Sc3B5P8 (Pm)

Sc3B5P8 was modelled from Al3B5N8 (Pm; itself made from BN by substitution) by replacing N by As, then replacing Al by Sc, then replacing As by P.

PBEsol: plane-wave DFT, gave the structure
PET-OMat-S: machine-learned potential, relaxed for itself

Computing times, on virtual CPUs of a shared Intel Xeon (Granite Rapids) server
Method | k-points | One run
PBEsol | 6×10×2 | 3.1 min on 1 CPU
r2SCAN | 6×10×2 | 2 min on 1 CPU
PET-OMat-S | n/a | under 1 s on 1 CPU
One run is the wall time to compute the 16-atom cell from scratch, at fixed geometry with those k-points, plus any analysis of its bands, orbitals and charges, which differs between methods.

The density of states is a broadened average over interpolated bands, and can be 20% or more from the value at the Fermi level itself. The formation energy's elemental references include orthorhombic P.

Property | PBEsol | PET-OMat-S
Formation energy (eV/atom) | −0.449 | −0.401
Volume per atom (Å³) | 14.31 | 15.04
Bulk modulus (GPa) | n/a | 67
Density of states within 0.4 eV of E_F (states/eV per atom) | 0.27 | n/a

It has no band gap in PBEsol, and the states at the Fermi level are mainly P p and Sc d.

At 0 K, PET-OMat-S finds no imaginary vibration in a supercell of 64 atoms.

The crystal is monoclinic (Pm). Its primitive cell in fractional coordinates:
a, b, c = 5.399, 3.218, 13.339 Å; α, β, γ = 90°, 98.82°, 90°
B 0.3455 0 0.3806
B 0.0724 0 0.6788
B 0.4722 0.5 0.0918
B 0.1689 0.5 0.8918
B 0.5721 0.5 0.6629
P 0.0996 0.5 0.0315
P 0.6748 0 0.4539
P 0.2185 0.5 0.6286
P 0.0061 0 0.8248
P 0.6481 0 0.1523
P 0.1571 0.5 0.3459
P 0.7231 0 0.6223
P 0.5431 0.5 0.9501
Sc 0.1592 0 0.1815
Sc 0.4854 0 0.7973
Sc 0.6539 0.5 0.3058